Triclinic BaV3Mn4O12 from first principles

The starting structure is that of SrMn7O12 (Im-3), with the Mn on one of its sites replaced by V, and Sr replaced by Ba.

Method
VASP relaxed the atoms and the lattice in PBE+U, with PBE PAW potentials (O, V_pv, Mn_pv, Ba_sv_GW), a 520 eV cutoff, Gaussian smearing of 0.05 eV, U = 3.25 eV on V d, U = 3.9 eV on Mn d and 4×4×4 k-points along the computed cell's own vectors. r2SCAN was run once at that geometry, with no U, from the same starting spins. The spins are collinear and spin–orbit coupling is left out, so no moment has an orbital part. An atom's moment is the part within a sphere round it, so the atoms' moments needn't add up to the cell's. In a test, such moments on V to Ni lay typically 0.2 to 0.4 μB from measured ordered moments. In a test, a search of spin orders like the one below ended with antiparallel spins for three in four known antiferromagnets, and with parallel ones for seven in eight ferromagnets.

Computing times, on virtual CPUs of a shared server
Method | k-points | Work | Runs | Total CPU time
PBE+U (VASP) | 4×4×4 | 1 cell of 20 atoms, relaxed | 42 | 32 h
r2SCAN (VASP) | 4×4×4 | 1 cell of 20 atoms, fixed geometry | 1 | 1.7 h
A total includes any relaxation, mostly from another method's geometry, and further runs for band edges, spin states, other properties or references, whose cells and meshes can differ.

The PBE+U formation energy is against the pure elements, each relaxed by the same method but with no U on V or Mn. It includes the fitted corrections of Wang et al. (2021) that the Materials Project uses: −0.687 eV for each O, −1.700 eV for each V and −1.668 eV for each Mn. In a test on known compounds, such values lay typically 0.05 eV per atom from measured enthalpies, and over 0.18 in one case of ten. It doesn't show whether the crystal is stable against other compounds.

Structure
The crystal is triclinic (P1). Its 20-atom cell in extended XYZ format, in Å:
20
Lattice="-4.0212 3.9483 3.9866 3.7976 -3.7209 3.5356 4.1223 3.822 -3.7592" pbc="T T T"
O 2.897 3.806 -1.393
O 0.786 0.242 5.06
O 1.456 0.096 2.35
O 2.093 3.887 1.23
O -1.486 2.708 3.732
O 5.245 1.666 -0.004
O 2.53 1.484 0.088
O 1.469 2.773 3.682
O 4.127 -1.069 2.103
O -0.215 5.055 1.809
O -0.265 2.441 1.19
O 4.066 1.582 2.657
V 4.193 3.384 -0.186
V -0.068 4.043 3.782
V 0.379 3.882 0.29
Mn 2.109 5.796 -1.707
Mn 1.786 2.104 5.589
Mn -1.868 2.123 5.689
Mn 1.956 1.991 1.933
Ba 0.013 0.004 0.031

Spin moments in μB, in the same order of atoms:
PBE+U: −0.01 −0.03 −0.04 −0.04 −0.07 −0.05 −0.06 −0.07 −0.05 −0.05 −0.03 −0.04 1.17 1.88 1.14 4.01 3.96 4.54 4.06 0.01
r2SCAN: 0.01 −0.02 0.00 0.01 −0.03 −0.01 −0.01 −0.03 0.00 0.00 −0.01 −0.02 1.16 1.78 1.12 3.91 3.83 4.42 3.96 0.00

Results
Net spin moment of the 20-atom cell: PBE+U gives 21.00 μB, r2SCAN gives 21.00 μB
Formation energy: PBE+U gives −2.268 eV/atom
Volume: PBE+U gives 11.55 Å³ per atom

In PBE+U the state given has parallel spins, and a gap at the computed k-points. Its spins started with sizes of 3 μB on V and 5 μB on Mn. The crystal was first relaxed from a start with parallel spins, and two other patterns of signs were then tried at that geometry. The first state was taken further. The nearest other had antiparallel spins that don't cancel, with a net moment of 9.62 μB for this cell, and lay 72 meV per atom of Mn or V above it. An order that wasn't tried may lie lower. While the symmetry was kept, the lowest of these states had partly filled d levels and no gap. So it was relaxed again with no symmetry, which lets the d orbitals fill otherwise. That lowered it by 80 meV per atom, and gave the structure and values here. The orders weren't compared again. Any distortions of under 0.02 Å were then averaged out. The crystal started in the space group Im-3 and ended in P1. That change may belong to this one state at 0 K, and need not be seen in a sample.